Monoclinic Zr3VMoC5 from first principles

Zr3VMoC5 was modelled from Ti3V2C5 (C2/m; itself made from TiC by substitution) by replacing 50% of the V by Mo in an ordered pattern, then replacing Ti by Zr.

Structure relaxed by r2SCAN in our DFT code. Relaxed separately: the hybrid HSE06 (our DFT code), PBEsol (our DFT code) and the machine-learned potential PET-OMat-S.

Computing times, on virtual CPUs of a shared AMD EPYC server
Method | k-points | One run
r2SCAN (our DFT code) | 8×8×8 | 2.5 min on 1 CPU
PBEsol (our DFT code) | 8×8×8 | 80 s on 1 CPU
MS0 (VASP) | 8×8×8 | not given
r2SCAN+SOC (our DFT code) | 8×8×8 | 3.2 min on 2 CPUs
HSE06 (our DFT code) | 8×8×8 | 1.7 min on 8 CPUs
PET-OMat-S | n/a | under 1 s on 1 CPU
One run is the wall time to compute the 10-atom cell from scratch, at fixed geometry with those k-points, plus any analysis of its bands, orbitals and charges, which differs between methods.

The formation energy's elemental references include diamond-cubic C. HSE06 tends to make a metal's bands too wide and its moments too large, so a GGA is often nearer to measurement. The density of states is a broadened average over interpolated bands, and can be 20% or more from the value at the Fermi level itself.

Monoclinic, Cm (No. 8), with a = 10.098 Å, b = 4.555 Å, c = 7.142 Å, β = 134.9°
C 2a (0.2018, 0, 0.311), 2a (0.4098, 0, 0.102), 2a (0.5951, 0, 0.904), 2a (0.7972, 0, 0.684), 2a (0.9918, 0, 0.495)
Zr 2a (0.8987, 0, 0.096), 2a (0.1000, 0, 0.904), 2a (0.4997, 0, 0.498)
Mo 2a (0.2984, 0, 0.694)
V 2a (0.7076, 0, 0.310)

Formation energy (eV/atom): r2SCAN gives −0.658, HSE06 gives −0.598, PBEsol gives −0.581, PET-OMat-S gives −0.563
Volume per atom (Å³): r2SCAN gives 11.64, HSE06 gives 11.41, PBEsol gives 11.35, PET-OMat-S gives 11.64
Bulk modulus (GPa): PET-OMat-S gives 238
Density of states at E_F (states/eV per atom): r2SCAN gives 0.33, HSE06 gives 0.24, PBEsol gives 0.35

It has no band gap in r2SCAN, and the states at the Fermi level are mainly V d, C p and Mo d. It has none in HSE06 either.

At 0 K, PET-OMat-S finds it unstable, with imaginary vibration in a supercell of 80 atoms (down to 86i cm⁻¹).